CaCeCoO4 (Aem2)

CaCeCoO4 was built from CaCeCuO4 (Aem2; itself made from La2CuO4 by substitution) by replacing Cu by Co.

The geometry is from LDA (VASP, 520 eV cutoff) under symmetry constraints. Single-point runs followed with PBEsol (GPAW). Values from the machine-learned potential MACE-MPA-0 follow a separate relaxation.

Computing times, on virtual CPUs of a shared server
Method | k-points | One run
LDA (VASP) | 6×7×7 | not given
PBEsol (GPAW) | 6×7×7 | 14 min on 8 CPUs
MACE-MPA-0 | n/a | under 1 s on 1 CPU
One run is the wall time to compute the 14-atom cell from scratch, at fixed geometry with those k-points, plus any analysis of its bands, orbitals and charges, which differs between methods.

A machine-learned potential finds that this structure, once disturbed, distorts and gains at least 43 meV per atom. The density of states is a broadened average over interpolated bands, and can be 20% or more from the value at the Fermi level itself. The orbitals' densities at the program's own Fermi level add up to more than the LDA density of states. Two such values in three are over 10% too low, and some by half. LDA often misses the gap of magnetic compounds like this one. The spins were started parallel, and another order may lie lower.

data_CaCeCoO4
_symmetry_space_group_name_H-M 'Aem2'
_symmetry_Int_Tables_number 39
_cell_length_a 5.345
_cell_length_b 5.176
_cell_length_c 11.421
_cell_angle_alpha 90
_cell_angle_beta 90
_cell_angle_gamma 90
loop_
_atom_site_label
_atom_site_fract_x
_atom_site_fract_y
_atom_site_fract_z
O1 0.5 0 0.2662
O2 0.7133 0.25 0.078
O3 0.2088 0.25 0.9186
O4 0 0 0.2404
Ca1 0.2655 0.25 0.1118
Co1 0.7492 0.25 0.2468
Ce1 0.2353 0.25 0.3883

At 0 K, MACE-MPA-0 finds it unstable, with imaginary vibration at the zone centre (down to 101i cm⁻¹).

Property | LDA | MACE-MPA-0 | PBEsol
Formation energy (eV/atom) | −2.844 | n/a | n/a
Spin moment per atom (μB) | 0.00 | n/a | 0.13
Volume per atom (Å³) | 11.28 | 12.98 | n/a
Density of states within 0.4 eV of E_F (states/eV per atom) | 0.97 | n/a | 0.81

It has no band gap in LDA, and the states at the Fermi level are mainly Ce f and Co d.